Relaxed structures: NbRu

In NbRu, every Nb atom was replaced by Al, Ti or Ta. Each began in the structure of NbRu, and the atoms and the lattice relaxed within its symmetry.

NbRu (Pm-3m), unstable to distortion according to a learned potential, relaxed in WC (ABINIT):
{"group": "Pm-3m", "cell": {"a": 3.146}, "sites": [["Nb", "1a", 0, 0, 0], ["Ru", "1b", 0.5, 0.5, 0.5]]}

NbRu (Pm-3m), unstable to distortion according to a learned potential, relaxed in SCAN (VASP):
{"group": "Pm-3m", "cell": {"a": 3.155}, "sites": [["Nb", "1a", 0, 0, 0], ["Ru", "1b", 0.5, 0.5, 0.5]]}

TaRu (Pm-3m), unstable to distortion according to a learned potential, relaxed in WC (ABINIT):
{"group": "Pm-3m", "cell": {"a": 3.147}, "sites": [["Ru", "1b", 0.5, 0.5, 0.5], ["Ta", "1a", 0, 0, 0]]}
